Relaxed structures: Nb2Mo3

Hydrostatic pressure was applied to Nb2Mo3. The atoms and the lattice relaxed at each pressure.

Nb2Mo3 (R-3m), relaxed in TM (VASP):
{"group": "R-3m", "cell": {"a": 4.519, "c": 13.905}, "sites": [["Mo", "3a", 0, 0, 0], ["Mo", "6c", 0, 0, 0.1965], ["Nb", "6c", 0, 0, 0.3978]]}

Nb2Mo3 (R-3m), relaxed in r2SCAN+D3(BJ) (our DFT code):
{"group": "R-3m", "cell": {"a": 4.504, "c": 13.888}, "sites": [["Mo", "3a", 0, 0, 0], ["Mo", "6c", 0, 0, 0.1962], ["Nb", "6c", 0, 0, 0.3977]]}

Nb2Mo3 (R-3m), relaxed in HSEsol (our DFT code):
{"group": "R-3m", "cell": {"a": 4.469, "c": 13.847}, "sites": [["Mo", "3a", 0, 0, 0], ["Mo", "6c", 0, 0, 0.1956], ["Nb", "6c", 0, 0, 0.3972]]}

Nb2Mo3 (R-3m), at 2 GPa, relaxed in r2SCAN (our DFT code):
{"group": "R-3m", "cell": {"a": 4.513, "c": 13.912}, "sites": [["Mo", "3a", 0, 0, 0], ["Mo", "6c", 0, 0, 0.1962], ["Nb", "6c", 0, 0, 0.3976]]}

Nb2Mo3 (R-3m), at 2 GPa, relaxed in PBEsol (our DFT code):
{"group": "R-3m", "cell": {"a": 4.483, "c": 13.779}, "sites": [["Mo", "3a", 0, 0, 0], ["Mo", "6c", 0, 0, 0.1967], ["Nb", "6c", 0, 0, 0.3981]]}

Nb2Mo3 (R-3m), at 2 GPa, relaxed in TM (VASP):
{"group": "R-3m", "cell": {"a": 4.507, "c": 13.864}, "sites": [["Mo", "3a", 0, 0, 0], ["Mo", "6c", 0, 0, 0.1965], ["Nb", "6c", 0, 0, 0.3979]]}

Nb2Mo3 (R-3m), at 2 GPa, relaxed in r2SCAN+D3(BJ) (our DFT code):
{"group": "R-3m", "cell": {"a": 4.492, "c": 13.846}, "sites": [["Mo", "3a", 0, 0, 0], ["Mo", "6c", 0, 0, 0.1963], ["Nb", "6c", 0, 0, 0.3977]]}

Nb2Mo3 (R-3m), at 2 GPa, relaxed in HSE06 (our DFT code):
{"group": "R-3m", "cell": {"a": 4.484, "c": 13.897}, "sites": [["Mo", "3a", 0, 0, 0], ["Mo", "6c", 0, 0, 0.1955], ["Nb", "6c", 0, 0, 0.3971]]}

Nb2Mo3 (R-3m), at 4 GPa, relaxed in r2SCAN (our DFT code):
{"group": "R-3m", "cell": {"a": 4.502, "c": 13.869}, "sites": [["Mo", "3a", 0, 0, 0], ["Mo", "6c", 0, 0, 0.1963], ["Nb", "6c", 0, 0, 0.3977]]}

Nb2Mo3 (R-3m), at 4 GPa, relaxed in PBEsol (our DFT code):
{"group": "R-3m", "cell": {"a": 4.471, "c": 13.741}, "sites": [["Mo", "3a", 0, 0, 0], ["Mo", "6c", 0, 0, 0.1968], ["Nb", "6c", 0, 0, 0.3982]]}

Nb2Mo3 (R-3m), at 4 GPa, relaxed in TM (VASP):
{"group": "R-3m", "cell": {"a": 4.495, "c": 13.823}, "sites": [["Mo", "3a", 0, 0, 0], ["Mo", "6c", 0, 0, 0.1966], ["Nb", "6c", 0, 0, 0.3979]]}

Nb2Mo3 (R-3m), at 4 GPa, relaxed in r2SCAN+D3(BJ) (our DFT code):
{"group": "R-3m", "cell": {"a": 4.48, "c": 13.806}, "sites": [["Mo", "3a", 0, 0, 0], ["Mo", "6c", 0, 0, 0.1964], ["Nb", "6c", 0, 0, 0.3978]]}

Nb2Mo3 (R-3m), at 4 GPa, relaxed in HSE06 (our DFT code):
{"group": "R-3m", "cell": {"a": 4.473, "c": 13.86}, "sites": [["Mo", "3a", 0, 0, 0], ["Mo", "6c", 0, 0, 0.1956], ["Nb", "6c", 0, 0, 0.3972]]}

Nb2Mo3 (R-3m), at 6 GPa, relaxed in r2SCAN (our DFT code):
{"group": "R-3m", "cell": {"a": 4.49, "c": 13.828}, "sites": [["Mo", "3a", 0, 0, 0], ["Mo", "6c", 0, 0, 0.1964], ["Nb", "6c", 0, 0, 0.3978]]}

Nb2Mo3 (R-3m), at 6 GPa, relaxed in PBEsol (our DFT code):
{"group": "R-3m", "cell": {"a": 4.46, "c": 13.705}, "sites": [["Mo", "3a", 0, 0, 0], ["Mo", "6c", 0, 0, 0.1969], ["Nb", "6c", 0, 0, 0.3982]]}

Nb2Mo3 (R-3m), at 6 GPa, relaxed in LDA (GPAW):
{"group": "R-3m", "cell": {"a": 4.426, "c": 13.601}, "sites": [["Mo", "3a", 0, 0, 0], ["Mo", "6c", 0, 0, 0.1971], ["Nb", "6c", 0, 0, 0.3983]]}

Nb2Mo3 (R-3m), at 6 GPa, relaxed in TM (VASP):
{"group": "R-3m", "cell": {"a": 4.483, "c": 13.785}, "sites": [["Mo", "3a", 0, 0, 0], ["Mo", "6c", 0, 0, 0.1967], ["Nb", "6c", 0, 0, 0.398]]}

Nb2Mo3 (R-3m), at 6 GPa, relaxed in r2SCAN+D3(BJ) (our DFT code):
{"group": "R-3m", "cell": {"a": 4.469, "c": 13.767}, "sites": [["Mo", "3a", 0, 0, 0], ["Mo", "6c", 0, 0, 0.1965], ["Nb", "6c", 0, 0, 0.3979]]}

Nb2Mo3 (R-3m), at 6 GPa, relaxed in HSE06 (our DFT code):
{"group": "R-3m", "cell": {"a": 4.462, "c": 13.825}, "sites": [["Mo", "3a", 0, 0, 0], ["Mo", "6c", 0, 0, 0.1957], ["Nb", "6c", 0, 0, 0.3972]]}

Nb2Mo3 (R-3m), at 6 GPa, relaxed in HSEsol (our DFT code):
{"group": "R-3m", "cell": {"a": 4.435, "c": 13.746}, "sites": [["Mo", "3a", 0, 0, 0], ["Mo", "6c", 0, 0, 0.1958], ["Nb", "6c", 0, 0, 0.3974]]}
